Trigonal Zr2GaN from first principles

Zr2GaN was derived from Ti2GaN (R-3m) by replacing Ti by Zr.

Method
We optimised the atoms and lattice with plane-wave r2SCAN, keeping the symmetry. For comparison we relaxed it with PBEsol.

Computing times, on virtual CPUs of a shared AMD EPYC server
Method | k-points | One run
r2SCAN | 14×14×14 | 72 s on 1 CPU
PBEsol | 14×14×14 | 49 s on 1 CPU
r2SCAN+D3(BJ)-ATM | 14×14×14 | 52 s on 1 CPU
HSE06 | 11×11×11 | 32 s on 8 CPUs
One run is the wall time to compute the 4-atom cell from scratch, at fixed geometry with those k-points, plus any analysis of its bands, orbitals and charges, which differs between methods.

The plasma energy is the unscreened one, from the bands' slopes on the Fermi surface, which was sampled on a fine grid of its own, and not on the k-mesh. It is not the plasmon's energy, which is shifted by transitions between bands. Among metals that have been measured, Drude fits to optical data mostly come within 10% of such values for simple and noble metals. They are up to about 40% lower for transition metals and their compounds, and lower still for strongly correlated ones. The mean over directions is a root mean square. The resistivity is only the part that phonons cause in a perfect, ordered crystal, by the Boltzmann equation with harmonic phonons and no thermal expansion. In tests, half of 74 compounds measured 1.1 to 2 times r2SCAN's value, or 1.2 to 2.1 times PBEsol's, in part from their defects. A quarter measured more, carbides often several times as much, and a few about a third less than was computed. The mean over directions is the inverse of the mean conductivity, and is near a polycrystal's value.

Structure
The crystal is trigonal, R-3m (No. 166, hexagonal axes), with a = 3.262 Å, c = 20.917 Å. Its sites are N 3b (0, 0, 1/2); Zr 6c (0, 0, 0.2275); Ga 3a (0, 0, 0).

Stability
At 0 K, PBEsol finds no imaginary vibration in a supercell of 500 atoms.

Properties
Property | Method and value
Formation energy (eV/atom) | r2SCAN gives −1.238, PBEsol gives −1.246
Volume per atom (Å³) | r2SCAN gives 16.06, PBEsol gives 15.71
Resistivity from phonons at 300 K (mean over directions), in μΩ cm | PBEsol gives 28.9
Drude plasma energy (mean over directions), in eV | r2SCAN gives 4.27, PBEsol gives 4.09

It has no band gap in r2SCAN, and the states at the Fermi level are mainly Zr d. It has none in HSE06 either.